Relaxed structures: Mn2CoSn3

In Mn2CoSn3, every Sn atom was replaced by Si or Pb. Each began in the structure of Mn2CoSn3, and the atoms and the lattice relaxed within its symmetry.

Mn2CoSn3 (Cmmm), spin-polarized, relaxed in PBEsol (VASP):
{"group": "Cmmm", "cell": {"a": 5.285, "b": 9.047, "c": 4.384}, "sites": [["Co", "2a", 0, 0, 0], ["Mn", "4e", 0.25, 0.25, 0], ["Sn", "2b", 0, 0.5, 0], ["Sn", "4j", 0, 0.1679, 0.5]]}

Mn2CoPb3 (Cmmm), spin-polarized, relaxed in r2SCAN (VASP) (doubtful):
{"group": "Cmmm", "cell": {"a": 5.757, "b": 9.549, "c": 4.785}, "sites": [["Co", "2a", 0, 0, 0], ["Mn", "4e", 0.25, 0.25, 0], ["Pb", "2b", 0, 0.5, 0], ["Pb", "4j", 0, 0.1666, 0.5]]}

Mn2CoPb3 (Cmmm), held on the lattice of Mn2CoSn3, spin-polarized, relaxed in PBEsol (VASP):
{"group": "Cmmm", "cell": {"a": 5.285, "b": 9.047, "c": 4.384}, "sites": [["Co", "2a", 0, 0, 0], ["Mn", "4e", 0.25, 0.25, 0], ["Pb", "2b", 0, 0.5, 0], ["Pb", "4j", 0, 0.1671, 0.5]]}

Mn2CoPb3 (Cmmm), held on the lattice of Mn2CoSn3, spin-polarized, relaxed in r2SCAN (VASP) (doubtful):
{"group": "Cmmm", "cell": {"a": 5.53, "b": 9.236, "c": 4.531}, "sites": [["Co", "2a", 0, 0, 0], ["Mn", "4e", 0.25, 0.25, 0], ["Pb", "2b", 0, 0.5, 0], ["Pb", "4j", 0, 0.1668, 0.5]]}
